Relaxed structures: Ga2AsSb

In Ga2AsSb, every As atom was replaced by N or P. Each began in the structure of Ga2AsSb, and the atoms and the lattice relaxed within its symmetry.

Ga2NSb (R3m), unstable to distortion according to a learned potential, relaxed in PBEsol (Quantum ESPRESSO) (doubtful):
{"group": "R3m", "cell": {"a": 3.536, "c": 20.397}, "sites": [["Ga", "3a", 0, 0, 0.0291], ["Ga", "3a", 0, 0, 0.4806], ["N", "3a", 0, 0, 0.1249], ["Sb", "3a", 0, 0, 0.6155]]}

Ga2PSb (R3m), held on the lattice of Ga2AsSb, relaxed in PBEsol (Quantum ESPRESSO):
{"group": "R3m", "cell": {"a": 4.166, "c": 20.427}, "sites": [["Ga", "3a", 0, 0, 0.0077], ["Ga", "3a", 0, 0, 0.4929], ["P", "3a", 0, 0, 0.1245], ["Sb", "3a", 0, 0, 0.6248]]}
